Relaxed structures: WMo

In WMo, every W atom was replaced by Nb, Ru or Ta. Each began in the structure of WMo, and the atoms and the lattice relaxed within its symmetry.

NbMo (R-3m), unstable to distortion according to a learned potential, relaxed in PBE (VASP):
{"group": "R-3m", "cell": {"a": 3.109, "c": 12.419}, "sites": [["Mo", "3a", 0, 0, 0], ["Nb", "3b", 0, 0, 0.5]]}

TaMo (R-3m), unstable to distortion according to a learned potential, relaxed in PBE (VASP):
{"group": "R-3m", "cell": {"a": 3.092, "c": 12.636}, "sites": [["Mo", "3a", 0, 0, 0], ["Ta", "3b", 0, 0, 0.5]]}

NbMo (R-3m), held on the lattice of WMo, relaxed in PBE (VASP):
{"group": "R-3m", "cell": {"a": 3.0, "c": 12.642}, "sites": [["Mo", "3a", 0, 0, 0], ["Nb", "3b", 0, 0, 0.5]]}
